Computed properties of B3Al2Sb5 (Imm2)

B3Al2Sb5 was built from Ga3Al2Sb5 (Imm2; itself made from GaSb by substitution) by replacing Ga by B.

Method
Structure relaxed by r2SCAN in the program VASP. Relaxed separately: PBEsol (VASP) and the machine-learned potential SevenNet-0.

Computing times, on virtual CPUs of a shared server
Method | k-points | One run
r2SCAN (VASP) | 7×7×7 | not given
r2SCAN (GPAW) | 7×7×7 | 12 min on 8 CPUs
PBEsol (VASP) | 7×7×7 | not given
r2SCAN+rVV10 (VASP) | 7×7×7 | not given
SevenNet-0 | n/a | under 1 s on 1 CPU
One run is the wall time to compute the 10-atom cell from scratch, at fixed geometry with those k-points, plus any analysis of its bands, orbitals and charges, which differs between methods.

The density of states is a broadened average over interpolated bands, and can be 20% or more from the value at the Fermi level itself.

Properties
Property | r2SCAN | PBEsol | SevenNet-0
Band gap (eV) | 0.25 | 0.00 | n/a
Formation energy (eV/atom) | 0.221 | 0.297 | 0.249
Volume per atom (Å³) | 22.28 | 21.90 | 22.15
Bulk modulus (GPa) | n/a | n/a | 78
Density of states at E_F (states/eV per atom) | n/a | 0.05 | n/a

The r2SCAN gap is so narrow that the bands may be crossed or inverted.

Stability
At 0 K, SevenNet-0 finds no imaginary vibration in a supercell of 80 atoms. In r2SCAN it is unstable against its elements.

Structure
Orthorhombic, Imm2 (No. 44), with a = 3.942 Å, b = 20.224 Å, c = 5.588 Å
Al 4d (0, 0.1963, 0.997)
B 4d (0, 0.4134, 0.996), 2a (0, 0, 0.993)
Sb 4d (0, 0.0877, 0.727), 2b (1/2, 0, 0.228), 4d (0, 0.3147, 0.794)